Relaxed structures: TaGaP

The amount of As in TaGaP was varied, by putting it in place of one P atom (next to 3 Ga and 6 Ta) in cells of 27 and 18 atoms. In each cell the atoms and the lattice relaxed.

As substituting for P (next to 3 Ga and 6 Ta) in TaGaP (P-62m), 11.1% As, relaxed in PBEsol (VASP):
{"group": "R3m", "cell": {"a": 12.044, "c": 10.053}, "sites": [["As", "3a", 0, 0, 0.1655], ["Ga", "9b", 0.0713, 0.5357, 0.4996], ["Ga", "9b", 0.0722, 0.5361, 0.8348], ["Ga", "9b", 0.0738, 0.5369, 0.1658], ["P", "3a", 0, 0, 0.5016], ["P", "3a", 0, 0, 0.833], ["P", "18c", 0.0003, 0.3336, 0.3332], ["Ta", "9b", 0.1849, 0.0925, 0.6676], ["Ta", "9b", 0.1877, 0.0939, 0.3394], ["Ta", "9b", 0.1888, 0.0944, 0.993]]}

As substituting for P (next to 3 Ga and 6 Ta) in TaGaP (P-62m), 16.7% As, relaxed in PBEsol (VASP):
{"group": "P-62m", "cell": {"a": 6.962, "c": 6.732}, "sites": [["As", "1b", 0, 0, 0.5], ["Ga", "3f", 0, 0.6112, 0], ["Ga", "3g", 0, 0.6059, 0.5], ["P", "1a", 0, 0, 0], ["P", "4h", "1/3", "2/3", 0.2483], ["Ta", "6i", 0, 0.283, 0.241]]}
